Relaxed structures: RhPd

Films of RhPd with (11-20) faces were cut to different thicknesses. Each has the bulk's composition, and bare surfaces. The in-plane lattice was held at the bulk's, and all atoms relaxed.

RhPd (P3m1), relaxed in r2SCAN:
{"group": "P3m1", "cell": {"a": 2.724, "c": 8.922}, "sites": [["Pd", "1a", 0, 0, 0.4899], ["Pd", "1c", "2/3", "1/3", 0.7491], ["Rh", "1a", 0, 0, 0.0007], ["Rh", "1b", "1/3", "2/3", 0.2372]]}

RhPd (P3m1), relaxed in PBEsol:
{"group": "P3m1", "cell": {"a": 2.706, "c": 8.858}, "sites": [["Pd", "1a", 0, 0, 0.4902], ["Pd", "1c", "2/3", "1/3", 0.7485], ["Rh", "1a", 0, 0, 0.0001], ["Rh", "1b", "1/3", "2/3", 0.2381]]}

The (11-20) surface of RhPd (P3m1), 5.4 Å film, relaxed in r2SCAN:
16
Lattice="8.9214 0 0 0 4.7184 0 0 0 17.0584" pbc="T T F"
Pd 4.559 2.355 6.499
Pd 2.234 3.813 6.474
Rh 6.8 0.921 6.779
Rh 8.902 2.34 6.763
Rh 6.738 3.301 7.734
Rh 0.075 4.686 7.707
Pd 2.279 1.477 7.791
Pd 4.511 4.699 7.774
Rh 6.738 0.942 9.324
Pd 4.511 2.34 9.284
Pd 2.279 3.836 9.268
Rh 0.075 2.327 9.352
Rh 6.8 3.28 10.279
Rh 8.902 4.699 10.295
Pd 2.234 1.454 10.584
Pd 4.559 4.714 10.559

The (11-20) surface of RhPd (P3m1), 5.4 Å film, relaxed in PBEsol:
16
Lattice="8.8582 0 0 0 4.6873 0 0 0 17.0584" pbc="T T F"
Pd 4.532 2.347 6.527
Pd 2.218 3.8 6.507
Rh 6.748 0.894 6.733
Rh 8.844 2.325 6.744
Rh 0.057 4.66 7.733
Pd 2.259 1.478 7.798
Rh 6.701 3.253 7.78
Pd 4.483 4.678 7.779
Rh 6.701 0.91 9.279
Rh 0.057 2.317 9.325
Pd 4.483 2.335 9.28
Pd 2.259 3.821 9.261
Rh 6.748 3.238 10.326
Rh 8.844 4.669 10.315
Pd 4.532 0.003 10.532
Pd 2.218 1.457 10.552

The (11-20) surface of RhPd (P3m1), 6.8 Å film, relaxed in r2SCAN:
20
Lattice="8.9214 0 0 0 4.7184 0 0 0 18.4113" pbc="T T F"
Pd 4.572 2.355 6.503
Pd 2.2 3.863 6.498
Rh 6.801 0.881 6.672
Rh 8.909 2.337 6.679
Pd 2.27 1.516 7.782
Rh 6.784 3.213 7.791
Rh 0.016 4.717 7.804
Pd 4.525 4.715 7.76
Rh 6.796 0.793 9.206
Rh 0.001 2.377 9.206
Pd 4.572 2.361 9.206
Pd 2.261 3.896 9.206
Pd 2.27 1.516 10.629
Rh 6.784 3.213 10.62
Rh 0.016 4.717 10.607
Pd 4.525 4.715 10.651
Rh 6.801 0.881 11.739
Rh 8.909 2.337 11.732
Pd 4.572 2.355 11.908
Pd 2.2 3.863 11.914

The (11-20) surface of RhPd (P3m1), 6.8 Å film, relaxed in PBEsol:
20
Lattice="8.8582 0 0 0 4.6873 0 0 0 18.4113" pbc="T T F"
Pd 4.536 2.343 6.529
Pd 2.194 3.836 6.52
Rh 6.752 0.869 6.676
Rh 8.851 2.327 6.689
Pd 2.255 1.507 7.795
Rh 6.726 3.195 7.814
Rh 0.023 4.68 7.826
Pd 4.491 4.686 7.776
Rh 6.74 0.795 9.206
Rh 0.006 2.35 9.206
Pd 4.527 2.346 9.206
Pd 2.247 3.871 9.206
Pd 2.255 1.507 10.617
Rh 6.726 3.195 10.597
Rh 0.023 4.68 10.585
Pd 4.491 4.686 10.635
Rh 6.752 0.869 11.735
Rh 8.851 2.327 11.722
Pd 4.536 2.343 11.883
Pd 2.194 3.836 11.891

The (11-20) surface of RhPd (P3m1), 8.1 Å film, relaxed in r2SCAN:
24
Lattice="8.9214 0 0 0 4.7184 0 0 0 19.7641" pbc="T T F"
Pd 4.6 2.354 6.476
Pd 2.189 3.851 6.483
Rh 6.814 0.878 6.693
Rh 8.897 2.352 6.695
Pd 2.284 1.515 7.745
Pd 4.517 4.708 7.73
Rh 6.767 3.235 7.86
Rh 0.025 4.716 7.865
Rh 6.781 0.811 9.202
Rh 0.012 2.363 9.209
Pd 4.541 2.35 9.195
Pd 2.261 3.896 9.206
Rh 0.012 0.004 10.555
Pd 2.261 1.537 10.558
Rh 6.781 3.17 10.562
Pd 4.541 4.709 10.569
Rh 6.767 0.876 11.904
Rh 0.025 2.356 11.899
Pd 4.517 2.349 12.034
Pd 2.284 3.874 12.019
Rh 6.814 3.238 13.071
Rh 8.897 4.711 13.069
Pd 2.189 1.491 13.281
Pd 4.6 4.713 13.288

The (11-20) surface of RhPd (P3m1), 8.1 Å film, relaxed in PBEsol:
24
Lattice="8.8582 0 0 0 4.6873 0 0 0 19.7641" pbc="T T F"
Pd 4.56 2.342 6.512
Pd 2.183 3.824 6.509
Rh 6.761 0.87 6.696
Rh 8.839 2.337 6.706
Pd 2.265 1.506 7.769
Pd 4.484 4.681 7.752
Rh 6.716 3.212 7.876
Rh 0.029 4.683 7.872
Rh 6.73 0.806 9.207
Rh 0.014 2.345 9.22
Pd 4.507 2.335 9.205
Pd 2.246 3.869 9.212
Rh 0.014 0.002 10.544
Pd 2.246 1.525 10.552
Rh 6.73 3.149 10.557
Pd 4.507 4.679 10.559
Rh 6.716 0.868 11.888
Rh 0.029 2.339 11.892
Pd 4.484 2.337 12.012
Pd 2.265 3.85 11.995
Rh 6.761 3.214 13.068
Rh 8.839 4.681 13.058
Pd 2.183 1.481 13.256
Pd 4.56 4.686 13.252

The (11-20) surface of RhPd (P3m1), 9.5 Å film, relaxed in r2SCAN:
28
Lattice="8.9214 0 0 0 4.7184 0 0 0 21.1169" pbc="T T F"
Pd 4.598 2.36 6.47
Pd 2.172 3.857 6.466
Rh 6.814 0.882 6.672
Rh 8.895 2.346 6.678
Pd 2.274 1.516 7.733
Pd 4.523 4.711 7.712
Rh 0.016 0.006 7.847
Rh 6.782 3.221 7.865
Rh 6.798 0.808 9.23
Pd 4.542 2.345 9.178
Rh 0.007 2.371 9.243
Pd 2.264 3.902 9.183
Pd 2.253 1.54 10.558
Rh 6.782 3.167 10.558
Rh 0.011 4.714 10.558
Pd 4.546 4.703 10.558
Rh 6.798 0.808 11.887
Pd 4.542 2.345 11.938
Rh 0.007 2.371 11.874
Pd 2.264 3.902 11.934
Rh 0.016 0.006 13.269
Rh 6.782 3.221 13.252
Pd 2.274 1.516 13.384
Pd 4.523 4.711 13.405
Rh 6.814 0.882 14.445
Rh 8.895 2.346 14.439
Pd 4.598 2.36 14.647
Pd 2.172 3.857 14.651

The (11-20) surface of RhPd (P3m1), 9.5 Å film, relaxed in PBEsol:
28
Lattice="8.8582 0 0 0 4.6873 0 0 0 21.1169" pbc="T T F"
Pd 4.558 2.348 6.514
Pd 2.172 3.832 6.505
Rh 6.765 0.867 6.681
Rh 8.838 2.333 6.696
Pd 4.492 4.685 7.744
Pd 2.257 1.508 7.765
Rh 6.728 3.2 7.875
Rh 0.02 4.687 7.865
Rh 6.742 0.804 9.237
Pd 4.506 2.333 9.194
Pd 2.248 3.878 9.198
Rh 0.009 2.351 9.251
Pd 2.239 1.532 10.558
Rh 6.729 3.143 10.558
Rh 0.013 4.684 10.558
Pd 4.511 4.676 10.558
Rh 6.742 0.804 11.88
Pd 4.506 2.333 11.923
Rh 0.009 2.351 11.866
Pd 2.248 3.878 11.919
Rh 6.728 3.2 13.242
Rh 0.02 4.687 13.252
Pd 2.257 1.508 13.352
Pd 4.492 4.685 13.373
Rh 6.765 0.867 14.436
Rh 8.838 2.333 14.421
Pd 4.558 2.348 14.603
Pd 2.172 3.832 14.612
